Relaxed structures: SrCaCu2F8

One point defect at a time was put into SrCaCu2F8: Cu interstitial; H interstitial; Li interstitial. The perfect cell has 24 atoms. Its lattice was held, and the atoms relaxed.

A neutral Cu interstitial in SrCaCu2F8 (I-4), 24-atom cell, spin-polarized, relaxed in r2SCAN:
25
Lattice="-2.7691 -2.7691 -5.2771 2.7691 2.7691 -5.2771 5.5382 -5.5382 0" pbc="T T T"
F 4.646 -4.296 -8.63
F 0.763 -1.017 -8.374
Cu 5.631 -2.84 -7.766
F 1.665 -3.571 -7.344
F 7.182 -3.81 -7.209
F 4.097 -1.894 -7.248
Cu 0.141 -0.139 -6.486
F 4.004 -4.92 -6.206
F 1.798 -0.857 -6.042
F 3.959 0.79 -5.897
Cu 0.034 -5.557 -5.283
Sr 2.85 -2.908 -5.32
Sr -2.684 -2.685 -5.281
F 0.782 -3.949 -4.592
F 6.383 -3.816 -4.555
F 4.773 -1.622 -4.638
F -0.647 -1.618 -4.403
Cu 0.099 0.068 -4.165
F 3.887 -4.179 -3.437
F 2.035 -1.702 -3.284
Ca 5.489 -2.676 -2.734
Cu 2.813 -0.031 -2.743
Ca 0.195 -2.856 -2.606
F 1.057 0.741 -2.207
F 4.379 -3.522 -0.818

A neutral Cu interstitial in SrCaCu2F8 (I-4), 24-atom cell, spin-polarized, relaxed in PBEsol:
25
Lattice="-2.7609 -2.7609 -5.2779 2.7609 2.7609 -5.2779 5.5218 -5.5218 0" pbc="T T T"
F 4.62 -4.291 -8.649
F 0.736 -0.999 -8.353
Cu 5.606 -2.841 -7.8
F 1.66 -3.555 -7.346
F 4.069 -1.901 -7.262
F 7.143 -3.812 -7.192
Cu 0.162 -0.137 -6.482
F 4.011 -4.904 -6.224
F 1.635 -6.261 -6.089
F 1.809 -0.859 -6.048
F 3.953 0.803 -5.909
Sr 2.835 -8.205 -5.279
Cu 0.045 -5.535 -5.28
Sr 2.852 -2.9 -5.328
F 0.788 -3.915 -4.595
F 4.766 -1.628 -4.647
F 6.371 -3.812 -4.539
F -0.662 -1.606 -4.388
Cu 0.097 0.068 -4.166
F 3.872 -4.161 -3.438
F 2.033 -1.697 -3.301
Ca 5.468 -2.663 -2.735
Cu 2.789 -0.032 -2.7
Ca 0.208 -2.842 -2.607
F 1.027 0.709 -2.211

A neutral H interstitial in SrCaCu2F8 (I-4), 24-atom cell, spin-polarized, relaxed in r2SCAN:
25
Lattice="-2.7691 -2.7691 -5.2771 2.7691 2.7691 -5.2771 5.5382 -5.5382 0" pbc="T T T"
F 4.643 -4.396 -8.755
F 0.877 -1.191 -8.55
Ca 2.878 -5.49 -7.946
F 1.6 -3.627 -7.529
Cu 5.367 -3.053 -7.412
F 3.859 -1.94 -7.394
F 4.039 -4.564 -6.111
F 1.492 -0.635 -6.053
F 1.773 -6.211 -6.024
F 3.892 0.51 -5.88
Sr 2.671 -2.677 -5.358
H 1.214 0.185 -5.387
F 5.059 -1.88 -4.957
F 0.663 -3.936 -4.779
F 6.503 -4.442 -4.662
F -0.738 -1.639 -4.576
Cu 4.364 -5.407 -4.264
F 3.774 -3.833 -3.447
F 1.888 -1.599 -3.241
Ca 0.015 -2.822 -2.715
Cu 2.746 0.017 -2.705
F 1.168 0.854 -2.061
F 4.373 -6.43 -2.041
Cu 2.852 -2.877 -0.065
Sr 0.054 -0.067 -0.051

A neutral H interstitial in SrCaCu2F8 (I-4), 24-atom cell, spin-polarized, relaxed in PBEsol:
25
Lattice="-2.7609 -2.7609 -5.2779 2.7609 2.7609 -5.2779 5.5218 -5.5218 0" pbc="T T T"
F 4.638 -4.425 -8.712
F 0.887 -1.188 -8.59
Ca 2.833 -5.447 -7.903
F 1.587 -3.604 -7.452
Cu 5.358 -3.025 -7.488
F 3.857 -1.943 -7.353
F 1.535 -0.653 -6.098
F 1.73 -6.239 -6.014
F 3.986 -4.604 -6.041
F 3.888 0.575 -5.936
H 1.231 0.195 -5.423
Sr 2.671 -2.666 -5.334
F 4.982 -1.837 -4.855
F 6.487 -4.427 -4.738
F 0.703 -3.93 -4.723
F -0.723 -1.653 -4.617
Cu 4.381 -5.415 -4.254
F 3.773 -3.854 -3.426
F 1.883 -1.595 -3.26
Ca 0.028 -2.83 -2.728
Cu 2.734 0.027 -2.695
F 4.382 -6.365 -2.132
F 1.132 0.869 -2.097
Sr 0.049 -0.062 -0.063
Cu 2.818 -2.852 -0.048

A neutral Li interstitial in SrCaCu2F8 (I-4), 24-atom cell, spin-polarized, relaxed in r2SCAN:
25
Lattice="-2.7691 -2.7691 -5.2771 2.7691 2.7691 -5.2771 5.5382 -5.5382 0" pbc="T T T"
F 4.776 -4.447 -8.557
F 0.926 -1.114 -8.606
Ca 2.828 -5.525 -7.918
Cu 0.085 -2.743 -7.756
F 4.027 -1.956 -7.398
F 7.103 -3.811 -7.338
F 1.664 -3.688 -7.339
F -1.468 -1.79 -7.224
Li 0.246 0.163 -7.222
F 1.583 -0.771 -6.206
F 4.407 -4.844 -5.98
F 1.849 -6.212 -5.912
Sr 2.923 -2.727 -5.388
Cu 0.16 -5.532 -5.3
F 0.912 -3.889 -4.675
F 4.973 -1.639 -4.674
F -0.762 -1.728 -4.552
Cu 0.161 -0.138 -4.642
F 6.444 -3.997 -4.427
F 1.664 -1.23 -3.562
F 3.703 -3.87 -3.297
Cu 2.849 -5.522 -2.894
Ca 0.182 -2.855 -2.732
F 1.341 -2.038 -0.856
Sr 0.034 -0.093 -0.111

A neutral Li interstitial in SrCaCu2F8 (I-4), 24-atom cell, spin-polarized, relaxed in PBEsol:
25
Lattice="-2.7609 -2.7609 -5.2779 2.7609 2.7609 -5.2779 5.5218 -5.5218 0" pbc="T T T"
F 0.929 -1.111 -8.611
F 4.759 -4.44 -8.542
Ca 2.799 -5.515 -7.936
Cu 0.084 -2.731 -7.768
F 4.007 -1.958 -7.404
F 7.093 -3.79 -7.337
F 1.656 -3.681 -7.342
F -1.451 -1.763 -7.214
Li 0.237 0.135 -7.205
F 1.614 -0.775 -6.216
F 4.396 -4.825 -5.954
F 1.843 -6.215 -5.93
Sr 2.908 -2.723 -5.4
Cu 0.159 -5.517 -5.314
F 0.921 -3.88 -4.675
F 4.936 -1.634 -4.679
Cu 0.159 -0.135 -4.639
F -0.757 -1.735 -4.548
F 6.43 -3.973 -4.426
F 1.648 -1.205 -3.57
F 3.667 -3.851 -3.298
Cu 2.843 -5.512 -2.859
Ca 0.189 -2.848 -2.738
F 1.343 -2.011 -0.874
Sr 0.044 -0.091 -0.107
